Relaxed structures: Cu2ZnSnO4

Hydrostatic pressure was applied to Cu2ZnSnO4. The atoms and the lattice relaxed at each pressure.

Cu2ZnSnO4 (P-3m1), spin-polarized, unstable to distortion according to a learned potential, relaxed in LDA (VASP):
{"group": "P-3m1", "cell": {"a": 3.209, "c": 11.332}, "sites": [["Cu", "2d", "1/3", "2/3", 0.2607], ["O", "2d", "1/3", "2/3", 0.0975], ["O", "2d", "1/3", "2/3", 0.4147], ["Sn", "1a", 0, 0, 0], ["Zn", "1b", 0, 0, 0.5]]}

Cu2ZnSnO4 (P-3m1), at 2 GPa, spin-polarized, relaxed in LDA (VASP):
{"group": "P-3m1", "cell": {"a": 3.181, "c": 11.336}, "sites": [["Cu", "2d", "1/3", "2/3", 0.2609], ["O", "2d", "1/3", "2/3", 0.0982], ["O", "2d", "1/3", "2/3", 0.4146], ["Sn", "1a", 0, 0, 0], ["Zn", "1b", 0, 0, 0.5]]}

Cu2ZnSnO4 (P-3m1), at 4 GPa, spin-polarized, relaxed in LDA (VASP):
{"group": "P-3m1", "cell": {"a": 3.155, "c": 11.343}, "sites": [["Cu", "2d", "1/3", "2/3", 0.2611], ["O", "2d", "1/3", "2/3", 0.0988], ["O", "2d", "1/3", "2/3", 0.4144], ["Sn", "1a", 0, 0, 0], ["Zn", "1b", 0, 0, 0.5]]}

Cu2ZnSnO4 (P-3m1), at 8 GPa, spin-polarized, relaxed in LDA (VASP):
{"group": "P-3m1", "cell": {"a": 3.107, "c": 11.361}, "sites": [["Cu", "2d", "1/3", "2/3", 0.2614], ["O", "2d", "1/3", "2/3", 0.1003], ["O", "2d", "1/3", "2/3", 0.4141], ["Sn", "1a", 0, 0, 0], ["Zn", "1b", 0, 0, 0.5]]}
